Computed properties of FeMn2 (P-3m1)

This crystal was built from FeCo2 (P-3m1; itself made from Co by substitution) by replacing Co by Mn.

Structure relaxed by PBE in the program Quantum ESPRESSO. Relaxed separately: the machine-learned potential PET-OMat-S and rVV10 (VASP).

Computing times, on virtual CPUs of a shared server
Method | k-points | One run
PBE (Quantum ESPRESSO) | 19×19×7 | 76 s on 2 CPUs
rVV10 (VASP) | 19×19×7 | not given
MS2 (VASP) | 19×19×7 | not given
PET-OMat-S | n/a | under 1 s on 1 CPU
One run is the wall time to compute the 3-atom cell from scratch, at fixed geometry with those k-points, plus any analysis of its bands, orbitals and charges, which differs between methods.

The density of states is a broadened average over interpolated bands, and can be 20% or more from the value at the Fermi level itself. The properties listed below are for a state without spin. A further run found that under PBE a magnetic state lies lower, so the missing moment comes from the set-up and isn't that functional's prediction. The formation energy's elemental references include antiferromagnetic fcc Mn. The Fermi velocity is from interpolated bands, which at times puts it 10 to 20% too low.

data_FeMn2
_symmetry_space_group_name_H-M 'P-3m1'
_symmetry_Int_Tables_number 164
_cell_length_a 2.461
_cell_length_b 2.461
_cell_length_c 6.042
_cell_angle_alpha 90
_cell_angle_beta 90
_cell_angle_gamma 120
loop_
_atom_site_label
_atom_site_fract_x
_atom_site_fract_y
_atom_site_fract_z
Fe1 0 0 0.5
Mn1 0.3333 0.6667 0.1679

Property | PBE | PET-OMat-S | rVV10
Formation energy (eV/atom) | 0.096 | 0.030 | 0.067
Volume per atom (Å³) | 10.56 | 11.14 | 10.71
Bulk modulus (GPa) | n/a | 137 | n/a
Density of states at E_F (states/eV per atom) | 1.79 | n/a | 1.85
Shear modulus (GPa) | n/a | 68 | n/a
Debye temperature from elasticity (K) | n/a | 427 | n/a
Highest phonon at Γ (cm⁻¹) | n/a | 222 | 280
Mean Fermi velocity (10⁵ m/s) | 2.8 | n/a | 2.8

It has no band gap in PBE, and the states at the Fermi level are mainly Mn d and Fe d. The force field MEAM disagrees on the shear modulus, giving 42 GPa.

At 0 K, PBE in the program VASP finds no imaginary vibration at the zone centre. In PBE it is unstable against its elements, as long as it has no moment.